Relaxed structures: CdHgSTe

One point defect at a time was put into CdHgSTe: Te-on-S antisite (next to 2 Cd and 2 Hg); Cd vacancy (next to 2 S and 2 Te); Hg-on-Cd antisite (next to 2 S and 2 Te). The perfect cell has 24 atoms. Its lattice was held, and the atoms relaxed.

CdHgSTe (Pm), relaxed in r2SCAN:
{"group": "Pm", "cell": {"a": 6.187, "b": 4.418, "c": 13.256, "beta": 90.09}, "sites": [["Cd", "1a", 0.0294, 0, 0.3358], ["Cd", "1a", 0.972, 0, 0.9821], ["Cd", "1b", 0.5267, 0.5, 0.8184], ["Hg", "1a", 0.0274, 0, 0.6773], ["Hg", "1b", 0.4713, 0.5, 0.1794], ["Hg", "1b", 0.4748, 0.5, 0.5051], ["S", "1a", 0.7447, 0, 0.8228], ["S", "1b", 0.2429, 0.5, 0.3419], ["S", "1b", 0.2536, 0.5, 0.6721], ["Te", "1a", 0.7509, 0, 0.1684], ["Te", "1a", 0.7547, 0, 0.5061], ["Te", "1b", 0.2515, 0.5, 0.9906]]}

CdHgSTe (Pm), relaxed in PBEsol:
{"group": "Pm", "cell": {"a": 6.148, "b": 4.364, "c": 13.13, "beta": 90.08}, "sites": [["Cd", "1a", 0.0283, 0, 0.3358], ["Cd", "1a", 0.9715, 0, 0.9815], ["Cd", "1b", 0.5262, 0.5, 0.8187], ["Hg", "1a", 0.028, 0, 0.6772], ["Hg", "1b", 0.4706, 0.5, 0.1802], ["Hg", "1b", 0.4739, 0.5, 0.5054], ["S", "1a", 0.7452, 0, 0.8223], ["S", "1b", 0.2434, 0.5, 0.3419], ["S", "1b", 0.2539, 0.5, 0.6721], ["Te", "1a", 0.7516, 0, 0.1678], ["Te", "1a", 0.7551, 0, 0.506], ["Te", "1b", 0.2522, 0.5, 0.9911]]}

CdHgSTe (Pm), relaxed in r2SCAN+D3(BJ)-ATM:
{"group": "Pm", "cell": {"a": 6.158, "b": 4.399, "c": 13.199, "beta": 90.08}, "sites": [["Cd", "1a", 0.0291, 0, 0.3359], ["Cd", "1a", 0.9713, 0, 0.9822], ["Cd", "1b", 0.5275, 0.5, 0.8183], ["Hg", "1a", 0.0288, 0, 0.6775], ["Hg", "1b", 0.4701, 0.5, 0.1794], ["Hg", "1b", 0.4748, 0.5, 0.505], ["S", "1a", 0.7447, 0, 0.8226], ["S", "1b", 0.2426, 0.5, 0.342], ["S", "1b", 0.2537, 0.5, 0.6721], ["Te", "1a", 0.7508, 0, 0.1684], ["Te", "1a", 0.7549, 0, 0.5064], ["Te", "1b", 0.2517, 0.5, 0.9903]]}

A neutral Te-on-S antisite (next to 2 Cd and 2 Hg) in CdHgSTe (Pm), 24-atom cell, relaxed in r2SCAN:
24
Lattice="-6.1873 4.4178 0.0049 6.1873 4.4178 -0.0049 0.0104 -4.4178 -13.2562" pbc="T T T"
Te -1.562 2.209 -13.171
Te -1.527 -2.209 -12.97
Cd -6.03 -0.016 -12.988
Cd 0.158 0.016 -12.993
S -4.615 0 -10.896
S 1.572 0 -10.9
Cd -3.297 2.209 -10.934
Cd 2.882 2.209 -10.777
S -1.541 2.209 -9.071
Hg -0.207 -0.021 -8.995
Hg -0.207 4.439 -8.995
S 4.596 2.209 -8.876
Hg -2.919 2.209 -6.929
Te 1.527 -0.025 -6.783
Te 1.527 4.443 -6.783
Hg 3.199 2.209 -6.678
Te -1.479 2.209 -4.531
S 4.657 2.209 -4.546
Cd -0.019 -0.181 -4.448
Cd -0.019 4.599 -4.448
Hg 3.257 2.209 -2.406
Te -4.633 4.415 -2.159
Te 1.554 4.421 -2.164
Hg -2.914 2.209 -2.139

A neutral Te-on-S antisite (next to 2 Cd and 2 Hg) in CdHgSTe (Pm), 24-atom cell, relaxed in PBEsol:
24
Lattice="-6.1475 4.3636 0.0045 6.1475 4.3636 -0.0045 0.0095 -4.3636 -13.1296" pbc="T T T"
Te -1.554 2.182 -13.047
Te -1.523 -2.182 -12.857
Cd -5.988 -0.015 -12.855
Cd 0.159 0.015 -12.86
S -4.588 -0.001 -10.784
S 1.559 0.001 -10.788
Cd -3.276 2.182 -10.832
Cd 2.869 2.182 -10.681
S -1.538 2.182 -8.983
Hg -0.21 -0.016 -8.911
Hg -0.21 4.38 -8.911
S 4.567 2.182 -8.795
Hg -2.914 2.182 -6.868
Te 1.511 -0.018 -6.715
Te 1.511 4.382 -6.715
Hg 3.197 2.182 -6.622
Te -1.469 2.182 -4.495
S 4.626 2.182 -4.502
Cd -0.014 -0.18 -4.403
Cd -0.014 4.544 -4.403
Hg 3.249 2.182 -2.387
Hg -2.899 2.182 -2.134
Te -4.607 4.365 -2.13
Te 1.541 4.362 -2.134

A neutral Cd vacancy (next to 2 S and 2 Te) in CdHgSTe (Pm), 24-atom cell, relaxed in r2SCAN:
23
Lattice="-6.1873 4.4178 0.0049 6.1873 4.4178 -0.0049 0.0104 -4.4178 -13.2562" pbc="T T T"
Te -1.573 -2.198 -13.19
Te -1.573 2.198 -13.19
Cd 0.272 0 -13.142
Cd -5.997 0 -13.031
S 1.568 0 -10.952
S -4.633 0 -10.872
Cd -3.238 2.209 -10.832
Cd 2.95 2.209 -10.837
Hg -0.134 0 -8.908
S -1.574 2.195 -8.873
S 4.613 2.223 -8.878
Hg -0.034 4.418 -8.774
Te 1.611 0 -6.697
Hg -2.916 2.021 -6.633
Hg 3.272 2.396 -6.637
Te 1.325 4.418 -6.357
S -1.45 2.206 -4.55
S 4.737 2.212 -4.555
Cd -0.238 0 -4.488
Hg -2.907 2.064 -2.504
Hg 3.281 2.354 -2.509
Te 1.363 4.418 -2.477
Te -4.595 4.418 -2.247

A neutral Cd vacancy (next to 2 S and 2 Te) in CdHgSTe (Pm), 24-atom cell, relaxed in PBEsol:
23
Lattice="-6.1475 4.3636 0.0045 6.1475 4.3636 -0.0045 0.0095 -4.3636 -13.1296" pbc="T T T"
Te -1.565 -2.176 -13.074
Cd 0.263 0 -13.06
Te -1.565 2.176 -13.074
Cd -5.944 0 -12.897
S 1.552 0 -10.874
S -4.611 0 -10.74
Cd -3.211 2.18 -10.732
Cd 2.936 2.184 -10.736
Hg -0.116 0 -8.843
S -1.568 2.164 -8.776
S 4.58 2.2 -8.78
Hg -0.063 4.364 -8.666
Te 1.599 0 -6.628
Hg 3.248 2.366 -6.554
Hg -2.899 1.997 -6.549
Te 1.301 4.364 -6.245
S -1.416 2.203 -4.503
S 4.732 2.16 -4.507
Cd -0.241 0 -4.442
Hg -2.89 2.039 -2.484
Hg 3.258 2.324 -2.488
Te 1.34 4.364 -2.526
Te -4.565 4.364 -2.225

A neutral Hg-on-Cd antisite (next to 2 S and 2 Te) in CdHgSTe (Pm), 24-atom cell, relaxed in r2SCAN:
24
Lattice="-6.1873 4.4178 0.0049 6.1873 4.4178 -0.0049 0.0104 -4.4178 -13.2562" pbc="T T T"
Te -1.556 -2.212 -13.13
Te -1.556 2.212 -13.13
Cd -6.004 0 -13.019
Cd 0.161 0 -12.998
S -4.61 0 -10.905
S 1.583 0 -10.903
Cd -3.262 2.206 -10.843
Cd 2.925 2.212 -10.848
Hg -0.167 0 -8.971
Hg -0.213 4.418 -9.007
S -1.575 2.204 -8.908
S 4.612 2.214 -8.913
Te 1.527 4.418 -6.761
Te 1.519 0 -6.706
Hg -2.932 2.214 -6.676
Hg 3.256 2.204 -6.681
Cd -0.195 0 -4.456
S -1.496 2.213 -4.531
S 4.691 2.205 -4.536
Hg -0.058 4.418 -4.445
Hg -2.899 2.228 -2.392
Hg 3.288 2.19 -2.397
Te -4.652 4.418 -2.233
Te 1.572 4.418 -2.191

A neutral Hg-on-Cd antisite (next to 2 S and 2 Te) in CdHgSTe (Pm), 24-atom cell, relaxed in PBEsol:
24
Lattice="-6.1475 4.3636 0.0045 6.1475 4.3636 -0.0045 0.0095 -4.3636 -13.1296" pbc="T T T"
Te -1.548 -2.186 -13.013
Te -1.548 2.186 -13.013
Cd -5.964 0 -12.888
Cd 0.163 0 -12.868
S -4.579 0 -10.797
S 1.571 0 -10.792
Cd 2.914 2.183 -10.752
Cd -3.233 2.181 -10.747
Hg -0.164 0 -8.882
Hg -0.197 4.364 -8.916
S -1.563 2.178 -8.823
S 4.585 2.185 -8.828
Te 1.515 4.364 -6.686
Te 1.506 0 -6.636
Hg -2.907 2.186 -6.622
Hg 3.24 2.177 -6.627
S -1.493 2.187 -4.49
S 4.655 2.177 -4.494
Cd -0.19 0 -4.408
Hg -0.077 4.364 -4.4
Hg -2.886 2.195 -2.375
Hg 3.262 2.168 -2.379
Te -4.626 4.364 -2.206
Te 1.552 4.364 -2.166

A neutral Hg-on-Cd antisite (next to 2 S and 2 Te) in CdHgSTe (Pm), 24-atom cell, relaxed in r2SCAN+D3(BJ)-ATM:
24
Lattice="-6.1584 4.3987 0.0042 6.1584 4.3987 -0.0042 0.0088 -4.3987 -13.1988" pbc="T T T"
Te -1.552 -2.203 -13.07
Te -1.552 2.203 -13.07
Cd -5.975 0 -12.965
Cd 0.161 0 -12.942
S -4.591 0 -10.856
S 1.575 0 -10.853
Cd -3.253 2.196 -10.796
Cd 2.905 2.202 -10.8
Hg -0.224 4.399 -8.974
Hg -0.173 0 -8.934
S -1.57 2.193 -8.869
S 4.588 2.205 -8.874
Te 1.509 0 -6.679
Te 1.518 4.399 -6.74
Hg -2.919 2.204 -6.643
Hg 3.24 2.194 -6.647
S -1.485 2.206 -4.513
S 4.673 2.193 -4.518
Cd -0.194 0 -4.438
Hg -0.05 4.399 -4.428
Hg -2.879 2.22 -2.381
Hg 3.279 2.179 -2.385
Te -4.631 4.399 -2.226
Te 1.568 4.399 -2.18
